Cd2InGaO5 (P63/mmc)

Cd2InGaO5 was built from Zn2InGaO5 (P63/mmc) by replacing Zn by Cd.

How was it computed?
The geometry is from PBE (VASP, 520 eV cutoff) under symmetry constraints. Single-point runs followed with the hybrid HSE06@PBE (GPAW). Values from the machine-learned potential SevenNet-l3i5 follow a separate relaxation.

Computing times, on virtual CPUs of a shared server
Method | k-points | One run
PBE (VASP) | 10×10×1 | not given
HSE06@PBE (GPAW) | 6×6×1 | 6.8 min on 8 CPUs
SevenNet-l3i5 | n/a | 1.4 s on 1 CPU
One run is the wall time to compute the 18-atom cell from scratch, at fixed geometry with those k-points, plus any analysis of its bands, orbitals and charges, which differs between methods.

What does the calculation predict?
Method | Band gap (eV) | Formation energy (eV/atom) | Volume per atom (Å³) | Bulk modulus (GPa)
PBE | 0.25 | −1.372 | 14.15 | n/a
HSE06@PBE | 1.62 | n/a | n/a | n/a
SevenNet-l3i5 | n/a | −1.374 | 14.13 | 130

The PBE gap is so narrow that the bands may be crossed or inverted.

What is known of its stability?
At 0 K, SevenNet-l3i5 finds no imaginary vibration in a supercell of 72 atoms.

Where are the atoms?
data_Cd2InGaO5
_symmetry_space_group_name_H-M 'P63/mmc'
_symmetry_Int_Tables_number 194
_cell_length_a 3.482
_cell_length_b 3.482
_cell_length_c 24.254
_cell_angle_alpha 90
_cell_angle_beta 90
_cell_angle_gamma 120
loop_
_atom_site_label
_atom_site_fract_x
_atom_site_fract_y
_atom_site_fract_z
O1 0.6667 0.3333 0.0428
O2 0 0 0.1692
O3 0.6667 0.3333 0.25
Cd1 0.6667 0.3333 0.1345
Ga1 0 0 0.25
In1 0 0 0

Cd has 4 O at 2.18 to 2.22 Å; In has 6 O at 2.26 Å; Ga has 5 O at 1.96 to 2.01 Å.